Relaxed structures: TiSiO4

Hydrostatic pressure was applied to TiSiO4. The atoms and the lattice relaxed at each pressure.

TiSiO4 (F-43m), relaxed in WC (ABINIT):
{"group": "F-43m", "cell": {"a": 7.895}, "sites": [["O", "16e", 0.1187, 0.1187, 0.3813], ["Si", "4b", 0, 0, 0.5], ["Ti", "4c", 0.25, 0.25, 0.25]]}

TiSiO4 (F-43m), relaxed in BLYP (SIESTA):
{"group": "F-43m", "cell": {"a": 8.015}, "sites": [["O", "16e", 0.119, 0.119, 0.381], ["Si", "4b", 0, 0, 0.5], ["Ti", "4c", 0.25, 0.25, 0.25]]}

TiSiO4 (F-43m), at 2 GPa, relaxed in PBEsol (VASP):
{"group": "F-43m", "cell": {"a": 7.864}, "sites": [["O", "16e", 0.1188, 0.1188, 0.3812], ["Si", "4b", 0, 0, 0.5], ["Ti", "4c", 0.25, 0.25, 0.25]]}

TiSiO4 (F-43m), at 2 GPa, relaxed in WC (ABINIT):
{"group": "F-43m", "cell": {"a": 7.852}, "sites": [["O", "16e", 0.1187, 0.1187, 0.3813], ["Si", "4b", 0, 0, 0.5], ["Ti", "4c", 0.25, 0.25, 0.25]]}

TiSiO4 (F-43m), at 2 GPa, relaxed in BLYP (SIESTA):
{"group": "F-43m", "cell": {"a": 7.967}, "sites": [["O", "16e", 0.119, 0.119, 0.381], ["Si", "4b", 0, 0, 0.5], ["Ti", "4c", 0.25, 0.25, 0.25]]}

TiSiO4 (F-43m), at 4 GPa, relaxed in PBEsol (VASP):
{"group": "F-43m", "cell": {"a": 7.823}, "sites": [["O", "16e", 0.1188, 0.1188, 0.3812], ["Si", "4b", 0, 0, 0.5], ["Ti", "4c", 0.25, 0.25, 0.25]]}

TiSiO4 (F-43m), at 4 GPa, relaxed in WC (ABINIT):
{"group": "F-43m", "cell": {"a": 7.811}, "sites": [["O", "16e", 0.1187, 0.1187, 0.3813], ["Si", "4b", 0, 0, 0.5], ["Ti", "4c", 0.25, 0.25, 0.25]]}

TiSiO4 (F-43m), at 4 GPa, relaxed in BLYP (SIESTA):
{"group": "F-43m", "cell": {"a": 7.922}, "sites": [["O", "16e", 0.119, 0.119, 0.381], ["Si", "4b", 0, 0, 0.5], ["Ti", "4c", 0.25, 0.25, 0.25]]}

TiSiO4 (F-43m), at 6 GPa, relaxed in PBEsol (VASP):
{"group": "F-43m", "cell": {"a": 7.785}, "sites": [["O", "16e", 0.1189, 0.1189, 0.3811], ["Si", "4b", 0, 0, 0.5], ["Ti", "4c", 0.25, 0.25, 0.25]]}

TiSiO4 (F-43m), at 6 GPa, relaxed in WC (ABINIT):
{"group": "F-43m", "cell": {"a": 7.773}, "sites": [["O", "16e", 0.1188, 0.1188, 0.3812], ["Si", "4b", 0, 0, 0.5], ["Ti", "4c", 0.25, 0.25, 0.25]]}

TiSiO4 (F-43m), at 6 GPa, relaxed in BLYP (SIESTA):
{"group": "F-43m", "cell": {"a": 7.88}, "sites": [["O", "16e", 0.119, 0.119, 0.381], ["Si", "4b", 0, 0, 0.5], ["Ti", "4c", 0.25, 0.25, 0.25]]}
